Computed properties of AgAu3Sn2Ti2Te8 (C2)

AgAu3Sn2Ti2Te8 was modelled from Ag2SnGeTe4 (Fmm2) by replacing Ge by Ti, then replacing 75% of the Ag by Au in an ordered pattern.

r2SCAN: meta-GGA DFT (our DFT code), gave the structure
PBEsol: plane-wave DFT (VASP), relaxed for itself

Computing times, on virtual CPUs of a shared AMD EPYC server
Method | k-points | One run
r2SCAN (our DFT code) | 4×4×3 | 2.4 min on 2 CPUs
r2SCAN (VASP) | 4×4×3 | not given
PBEsol (VASP) | 4×4×3 | not given
HSE06 (VASP) | 2×2×2 | not given
One run is the wall time to compute the 16-atom cell from scratch, at fixed geometry with those k-points, plus any analysis of its bands, orbitals and charges, which differs between methods.

Property | r2SCAN | PBEsol
Formation energy (eV/atom) | −0.242 | −0.142
Volume per atom (Å³) | 32.93 | 32.18

It has no band gap in r2SCAN. r2SCAN+D3(BJ) in our DFT code has no result, as its relaxation didn't settle in 14 steps. The machine-learned potential PET-MAD-S 1.6 has no result, as it relaxes the crystal to another structure.

The crystal is monoclinic (C2). Its primitive cell in extended XYZ format, in Å:
16
Lattice="-0.0076 -4.8264 -6.1202 -0.0076 -4.8264 6.1202 -8.9193 -0.0151 0" pbc="T T T"
Ti -4.476 -4.809 2.843
Ti -8.918 -4.866 -3.277
Au -6.693 -2.424 0.035
Au -2.241 -7.243 0.116
Au -2.234 -2.417 -0.206
Ag -6.701 -7.251 -0.065
Sn -4.41 -4.843 -2.89
Sn -0.065 -4.817 3.23
Te -4.418 -7.623 -1.654
Te -8.868 -2.832 -1.673
Te -4.519 -2.017 -1.673
Te -0.065 -6.864 -1.654
Te -2.161 -4.88 -4.855
Te -6.681 -4.814 1.347
Te -6.713 -4.861 -4.773
Te -2.314 -4.781 1.266

Ti has 4 Te at 2.59 to 2.68 Å; Ag has 4 Te at 2.81 to 2.82 Å; Sn has 4 Te at 2.97 to 3.08 Å.